Relaxed structures: TaVNi6

In TaVNi6, a fraction x of the Ta atoms was replaced by Nb. Every composition used one cell of 16 atoms with 2 of these sites, and the atoms and the lattice relaxed.

TaNbV2Ni12 (Fmm2), relaxed in PBEsol (VASP):
{"group": "Fmm2", "cell": {"a": 8.241, "b": 9.992, "c": 8.822}, "sites": [["Nb", "4a", 0, 0, 0.0788], ["Ni", "8c", 0, 0.1282, 0.832], ["Ni", "8c", 0, 0.1286, 0.3319], ["Ni", "8c", 0, 0.2498, 0.0835], ["Ni", "8d", 0.2499, 0, 0.4079], ["Ni", "16e", 0.2499, 0.1291, 0.6707], ["Ta", "4a", 0, 0, 0.5786], ["V", "8b", 0.25, 0.25, 0.4247]]}

NbVNi6 (Pmm2), relaxed in r2SCAN (VASP):
{"group": "Pmm2", "cell": {"a": 4.142, "b": 5.012, "c": 4.427}, "sites": [["Nb", "1a", 0, 0, 0.8436], ["Ni", "1b", 0, 0.5, 0.8329], ["Ni", "1c", 0.5, 0, 0.1848], ["Ni", "2g", 0, 0.257, 0.3367], ["Ni", "2h", 0.5, 0.2585, 0.658], ["V", "1d", 0.5, 0.5, 0.1492]]}

NbVNi6 (Pmm2), relaxed in PBEsol (VASP):
{"group": "Pmm2", "cell": {"a": 4.12, "b": 4.994, "c": 4.411}, "sites": [["Nb", "1a", 0, 0, 0.8428], ["Ni", "1b", 0, 0.5, 0.8328], ["Ni", "1c", 0.5, 0, 0.1844], ["Ni", "2g", 0, 0.2568, 0.336], ["Ni", "2h", 0.5, 0.2582, 0.6587], ["V", "1d", 0.5, 0.5, 0.1505]]}
